Relaxed structures: Nb3Mo3SnGe

In Nb3Mo3SnGe, one Sn atom in 4 was replaced by In or Sb. All runs used one cell of 32 atoms, in which the atoms and the lattice relaxed.

Nb3Mo3SnGe (R3), relaxed in r2SCAN+SOC:
{"group": "R3", "cell": {"a": 7.228, "c": 8.873}, "sites": [["Ge", "3a", 0, 0, 0.7525], ["Mo", "9b", 0.0017, 0.2495, 0.5028], ["Nb", "9b", 0.0839, 0.6708, 0.6668], ["Sn", "3a", 0, 0, 0.2521]]}

Nb3Mo3SnGe (R3), relaxed in HSE12:
{"group": "R3", "cell": {"a": 7.183, "c": 8.828}, "sites": [["Ge", "3a", 0, 0, 0.7529], ["Mo", "9b", 0.0016, 0.2495, 0.5027], ["Nb", "9b", 0.0839, 0.6706, 0.6669], ["Sn", "3a", 0, 0, 0.2519]]}

In substituting for Sn in Nb3Mo3SnGe (R3), 1 in 4, relaxed in r2SCAN:
{"group": "R3", "cell": {"a": 14.458, "c": 8.876}, "sites": [["Ge", "3a", 0, 0, 0.7526], ["Ge", "9b", 0.0001, 0.5001, 0.7523], ["In", "3a", 0, 0, 0.2523], ["Mo", "9b", 0.0426, 0.8344, 0.8363], ["Mo", "9b", 0.0428, 0.3345, 0.8361], ["Mo", "9b", 0.125, 0.1239, 0.5029], ["Mo", "9b", 0.1655, 0.7086, 0.8355], ["Nb", "9b", 0.0019, 0.1268, 0.0003], ["Nb", "9b", 0.0024, 0.6268, 0.0003], ["Nb", "9b", 0.0398, 0.2084, 0.3335], ["Nb", "9b", 0.1689, 0.4601, 0.3336], ["Sn", "9b", 0.0003, 0.5001, 0.2523]]}

In substituting for Sn in Nb3Mo3SnGe (R3), 1 in 4, relaxed in PBEsol:
{"group": "R3", "cell": {"a": 14.36, "c": 8.808}, "sites": [["Ge", "3a", 0, 0, 0.7522], ["Ge", "9b", 0, 0.5001, 0.7521], ["In", "3a", 0, 0, 0.2526], ["Mo", "9b", 0.0427, 0.8343, 0.8365], ["Mo", "9b", 0.0429, 0.3344, 0.8364], ["Mo", "9b", 0.1248, 0.124, 0.5031], ["Mo", "9b", 0.1657, 0.7087, 0.8359], ["Nb", "9b", 0.0018, 0.1266, 0.0002], ["Nb", "9b", 0.0022, 0.6267, 0.0001], ["Nb", "9b", 0.0399, 0.2084, 0.3334], ["Nb", "9b", 0.1687, 0.4601, 0.3333], ["Sn", "9b", 0.0001, 0.5001, 0.2523]]}

In substituting for Sn in Nb3Mo3SnGe (R3), 1 in 4, relaxed in r2SCAN+SOC:
{"group": "R3", "cell": {"a": 14.457, "c": 8.875}, "sites": [["Ge", "3a", 0, 0, 0.7525], ["Ge", "9b", 0, 0.5, 0.7523], ["In", "3a", 0, 0, 0.2526], ["Mo", "9b", 0.0426, 0.8343, 0.8364], ["Mo", "9b", 0.0428, 0.3344, 0.8363], ["Mo", "9b", 0.1249, 0.1241, 0.5031], ["Mo", "9b", 0.1657, 0.7086, 0.8357], ["Nb", "9b", 0.0019, 0.1267, 0.0002], ["Nb", "9b", 0.0023, 0.6267, 0.0001], ["Nb", "9b", 0.0399, 0.2085, 0.3334], ["Nb", "9b", 0.1688, 0.4601, 0.3333], ["Sn", "9b", 0.0002, 0.5001, 0.2523]]}

In substituting for Sn in Nb3Mo3SnGe (R3), 1 in 4, relaxed in HSE12:
{"group": "R3", "cell": {"a": 14.367, "c": 8.833}, "sites": [["Ge", "3a", 0, 0, 0.753], ["Ge", "9b", 0, 0.5001, 0.7527], ["In", "3a", 0, 0, 0.2519], ["Mo", "9b", 0.0425, 0.8343, 0.8362], ["Mo", "9b", 0.0428, 0.3345, 0.836], ["Mo", "9b", 0.125, 0.124, 0.5028], ["Mo", "9b", 0.1655, 0.7085, 0.8355], ["Nb", "9b", 0.0017, 0.1267, 0.0004], ["Nb", "9b", 0.0023, 0.6267, 0.0003], ["Nb", "9b", 0.0399, 0.2085, 0.3336], ["Nb", "9b", 0.1689, 0.46, 0.3337], ["Sn", "9b", 0.0003, 0.5002, 0.252]]}

In substituting for Sn in Nb3Mo3SnGe (R3), 1 in 4, relaxed in HSE06:
{"group": "R3", "cell": {"a": 14.386, "c": 8.84}, "sites": [["Ge", "3a", 0, 0, 0.7529], ["Ge", "9b", 0, 0.5001, 0.7526], ["In", "3a", 0, 0, 0.2521], ["Mo", "9b", 0.0425, 0.8343, 0.8363], ["Mo", "9b", 0.0428, 0.3345, 0.8361], ["Mo", "9b", 0.125, 0.124, 0.5029], ["Mo", "9b", 0.1655, 0.7085, 0.8355], ["Nb", "9b", 0.0018, 0.1267, 0.0003], ["Nb", "9b", 0.0023, 0.6267, 0.0003], ["Nb", "9b", 0.0399, 0.2085, 0.3336], ["Nb", "9b", 0.1689, 0.4601, 0.3336], ["Sn", "9b", 0.0003, 0.5002, 0.2521]]}

Sb substituting for Sn in Nb3Mo3SnGe (R3), 1 in 4, relaxed in r2SCAN:
{"group": "R3", "cell": {"a": 14.451, "c": 8.868}, "sites": [["Ge", "3a", 0, 0, 0.7524], ["Ge", "9b", 0.1666, 0.3334, 0.0858], ["Mo", "9b", 0.0426, 0.3342, 0.8359], ["Mo", "9b", 0.0429, 0.8344, 0.8357], ["Mo", "9b", 0.1249, 0.1241, 0.5024], ["Mo", "9b", 0.1657, 0.7083, 0.8359], ["Nb", "9b", 0.002, 0.6268, 0.0005], ["Nb", "9b", 0.0023, 0.1267, 0.0007], ["Nb", "9b", 0.04, 0.2087, 0.3337], ["Nb", "9b", 0.1687, 0.4601, 0.3337], ["Sb", "3a", 0, 0, 0.2525], ["Sn", "9b", 0.1668, 0.3336, 0.5856]]}

Sb substituting for Sn in Nb3Mo3SnGe (R3), 1 in 4, relaxed in PBEsol:
{"group": "R3", "cell": {"a": 14.353, "c": 8.804}, "sites": [["Ge", "3a", 0, 0, 0.7521], ["Ge", "9b", 0.1666, 0.3334, 0.0855], ["Mo", "9b", 0.0426, 0.3341, 0.8362], ["Mo", "9b", 0.043, 0.8343, 0.8359], ["Mo", "9b", 0.1248, 0.124, 0.5028], ["Mo", "9b", 0.1659, 0.7085, 0.8364], ["Nb", "9b", 0.0018, 0.6267, 0.0002], ["Nb", "9b", 0.0021, 0.1265, 0.0004], ["Nb", "9b", 0.04, 0.2085, 0.3334], ["Nb", "9b", 0.1685, 0.46, 0.3336], ["Sb", "3a", 0, 0, 0.2523], ["Sn", "9b", 0.1668, 0.3336, 0.5856]]}

Sb substituting for Sn in Nb3Mo3SnGe (R3), 1 in 4, relaxed in r2SCAN+SOC:
{"group": "R3", "cell": {"a": 14.45, "c": 8.868}, "sites": [["Ge", "3a", 0, 0, 0.7524], ["Ge", "9b", 0.1666, 0.3334, 0.0858], ["Mo", "9b", 0.0426, 0.3341, 0.8361], ["Mo", "9b", 0.043, 0.8343, 0.8359], ["Mo", "9b", 0.1248, 0.124, 0.5027], ["Mo", "9b", 0.1659, 0.7085, 0.8362], ["Nb", "9b", 0.0019, 0.6268, 0.0003], ["Nb", "9b", 0.0022, 0.1266, 0.0004], ["Nb", "9b", 0.04, 0.2086, 0.3335], ["Nb", "9b", 0.1686, 0.4601, 0.3335], ["Sb", "3a", 0, 0, 0.2524], ["Sn", "9b", 0.1668, 0.3337, 0.5855]]}

Sb substituting for Sn in Nb3Mo3SnGe (R3), 1 in 4, relaxed in HSE12:
{"group": "R3", "cell": {"a": 14.36, "c": 8.817}, "sites": [["Ge", "3a", 0, 0, 0.7527], ["Ge", "9b", 0.1666, 0.3334, 0.0862], ["Mo", "9b", 0.0427, 0.3342, 0.8358], ["Mo", "9b", 0.043, 0.8344, 0.8356], ["Mo", "9b", 0.1249, 0.1241, 0.5022], ["Mo", "9b", 0.1659, 0.7083, 0.8359], ["Nb", "9b", 0.002, 0.6267, 0.0006], ["Nb", "9b", 0.0022, 0.1265, 0.0009], ["Nb", "9b", 0.0401, 0.2086, 0.3338], ["Nb", "9b", 0.1685, 0.4601, 0.3336], ["Sb", "3a", 0, 0, 0.2524], ["Sn", "9b", 0.1669, 0.3338, 0.5853]]}

Sb substituting for Sn in Nb3Mo3SnGe (R3), 1 in 4, relaxed in HSE06:
{"group": "R3", "cell": {"a": 14.378, "c": 8.827}, "sites": [["Ge", "3a", 0, 0, 0.7526], ["Ge", "9b", 0.1666, 0.3334, 0.086], ["Mo", "9b", 0.0426, 0.3342, 0.8359], ["Mo", "9b", 0.043, 0.8344, 0.8357], ["Mo", "9b", 0.1248, 0.1241, 0.5023], ["Mo", "9b", 0.1659, 0.7083, 0.836], ["Nb", "9b", 0.002, 0.6267, 0.0005], ["Nb", "9b", 0.0022, 0.1265, 0.0008], ["Nb", "9b", 0.0401, 0.2086, 0.3337], ["Nb", "9b", 0.1685, 0.4601, 0.3336], ["Sb", "3a", 0, 0, 0.2524], ["Sn", "9b", 0.1668, 0.3337, 0.5853]]}
